Monoclinic InZnI3 from first principles

InZnI3 was modelled from InMnI3 (C2/m) by replacing Mn by Zn.

How was it computed?
The geometry is from r2SCAN+rVV10 (VASP, 500 eV cutoff) under symmetry constraints. Single-point runs followed with the hybrid HSE06 (VASP) and TM (VASP). Values from rev-vdW-DF2 (VASP) follow a separate relaxation.

Computing times, on virtual CPUs of a shared Intel Xeon server
Method | k-points | One run
r2SCAN+rVV10 (VASP) | 3×3×5 | 4.4 min on 8 CPUs
rev-vdW-DF2 (VASP) | 3×3×5 | 2.2 min on 6 CPUs
TM (VASP) | 3×3×5 | 12 min on 2 CPUs
HSE06 (VASP) | 2×2×3 | 1.7 min on 16 CPUs
One run is the wall time to compute the 10-atom cell from scratch, at fixed geometry with those k-points, plus any analysis of its bands, orbitals and charges, which differs between methods.

Spin-orbit coupling is left out of the properties listed below, though the crystal holds I. The formation energy's elemental references include the I2 molecule. TM is Tao and Mo's meta-GGA, which comes from an expansion of the density matrix. TM typically makes a semiconductor's gap 1.0 eV too narrow.

Where are the atoms?
data_InZnI3
_symmetry_space_group_name_H-M 'C2/m'
_symmetry_Int_Tables_number 12
_cell_length_a 13.006
_cell_length_b 10.444
_cell_length_c 5.625
_cell_angle_alpha 90
_cell_angle_beta 90.26
_cell_angle_gamma 90
loop_
_atom_site_label
_atom_site_fract_x
_atom_site_fract_y
_atom_site_fract_z
Zn1 0 0.1695 0
In1 0.2999 0 0.1607
I1 0.11 0 0.749
I2 0.1261 0.2967 0.2585

Zn has 4 I at 2.56 to 2.68 Å; In has 3 I at 3.32 to 3.38 Å.

What does the calculation predict?
Property | Method and value
Band gap (eV) | r2SCAN+rVV10 gives 2.91, HSE06 gives 3.36, rev-vdW-DF2 gives 2.39, TM gives 2.66
Formation energy (eV/atom) | r2SCAN+rVV10 gives −0.818, rev-vdW-DF2 gives −0.785
Volume per atom (Å³) | r2SCAN+rVV10 gives 38.21, rev-vdW-DF2 gives 38.28
Harmonic-mean hole mass (m_e) | r2SCAN+rVV10 gives 0.72

In r2SCAN+rVV10 the gap is nearly direct; the valence edge is mainly I p and In s.